Relaxed structures: InGaZnO4

Biaxial strain was applied to InGaZnO4 in the (11-20) plane. Positive strain is tensile. Indices refer to the conventional cell of the ordered crystal (R3m). The atoms and the rest of the lattice relaxed, so that the only stress is the imposed one.

InGaZnO4 (R3m), -1% biaxial strain in the (11-20) plane, relaxed in r2SCAN (VASP):
{"group": "Cm", "cell": {"a": 5.692, "b": 3.355, "c": 8.725, "beta": 102.56}, "sites": [["Ga", "2a", 0.4307, 0, 0.2937], ["In", "2a", 0.2158, 0, 0.6464], ["O", "2a", 0.0089, 0.5, 0.5214], ["O", "2a", 0.0939, 0, 0.2914], ["O", "2a", 0.3575, 0, 0.0634], ["O", "2a", 0.4222, 0.5, 0.7694], ["Zn", "2a", 0.4997, 0.5, 0]]}

InGaZnO4 (R3m), -1% biaxial strain in the (11-20) plane, relaxed in PBEsol (Quantum ESPRESSO):
{"group": "Cm", "cell": {"a": 5.68, "b": 3.349, "c": 8.705, "beta": 102.56}, "sites": [["Ga", "2a", 0.4307, 0, 0.2938], ["In", "2a", 0.2161, 0, 0.6465], ["O", "2a", 0.0095, 0.5, 0.5224], ["O", "2a", 0.0939, 0, 0.2917], ["O", "2a", 0.3571, 0, 0.0629], ["O", "2a", 0.4224, 0.5, 0.769], ["Zn", "2a", 0.4989, 0.5, 0.9994]]}

InGaZnO4 (R3m), -2% biaxial strain in the (11-20) plane, relaxed in r2SCAN (VASP):
{"group": "Cm", "cell": {"a": 5.634, "b": 3.393, "c": 8.637, "beta": 102.56}, "sites": [["Ga", "2a", 0.4304, 0, 0.2935], ["In", "2a", 0.2166, 0, 0.6468], ["O", "2a", 0.0113, 0.5, 0.5218], ["O", "2a", 0.0903, 0, 0.291], ["O", "2a", 0.36, 0, 0.0624], ["O", "2a", 0.4213, 0.5, 0.7693], ["Zn", "2a", 0.4988, 0.5, 0.0009]]}

InGaZnO4 (R3m), -2% biaxial strain in the (11-20) plane, relaxed in PBEsol (Quantum ESPRESSO):
{"group": "Cm", "cell": {"a": 5.623, "b": 3.388, "c": 8.617, "beta": 102.56}, "sites": [["Ga", "2a", 0.43, 0, 0.2937], ["In", "2a", 0.217, 0, 0.6469], ["O", "2a", 0.0119, 0.5, 0.5227], ["O", "2a", 0.09, 0, 0.2912], ["O", "2a", 0.3597, 0, 0.0618], ["O", "2a", 0.4216, 0.5, 0.7689], ["Zn", "2a", 0.4983, 0.5, 0.0005]]}

InGaZnO4 (R3m), -3% biaxial strain in the (11-20) plane, relaxed in PBEsol (Quantum ESPRESSO):
{"group": "Cm", "cell": {"a": 5.566, "b": 3.429, "c": 8.529, "beta": 102.56}, "sites": [["Ga", "2a", 0.4291, 0, 0.2935], ["In", "2a", 0.218, 0, 0.6474], ["O", "2a", 0.0146, 0.5, 0.5231], ["O", "2a", 0.0857, 0, 0.2907], ["O", "2a", 0.3626, 0, 0.0607], ["O", "2a", 0.4208, 0.5, 0.7687], ["Zn", "2a", 0.4976, 0.5, 0.0017]]}

InGaZnO4 (R3m), -3% biaxial strain in the (11-20) plane, other dimensions held, relaxed in r2SCAN (VASP):
{"group": "Cm", "cell": {"a": 5.577, "b": 3.319, "c": 8.549, "beta": 102.56}, "sites": [["Ga", "2a", 0.4301, 0, 0.2932], ["In", "2a", 0.2168, 0, 0.6472], ["O", "2a", 0.0108, 0.5, 0.5215], ["O", "2a", 0.0918, 0, 0.2913], ["O", "2a", 0.3582, 0, 0.0617], ["O", "2a", 0.422, 0.5, 0.7703], ["Zn", "2a", 0.4989, 0.5, 0.0005]]}

InGaZnO4 (R3m), -3% biaxial strain in the (11-20) plane, other dimensions held, relaxed in PBEsol (Quantum ESPRESSO):
{"group": "Cm", "cell": {"a": 5.566, "b": 3.313, "c": 8.529, "beta": 102.56}, "sites": [["Ga", "2a", 0.4305, 0, 0.2934], ["In", "2a", 0.2168, 0, 0.6473], ["O", "2a", 0.0112, 0.5, 0.5224], ["O", "2a", 0.0922, 0, 0.2917], ["O", "2a", 0.3579, 0, 0.0613], ["O", "2a", 0.4217, 0.5, 0.7697], ["Zn", "2a", 0.4984, 0.5, 0]]}
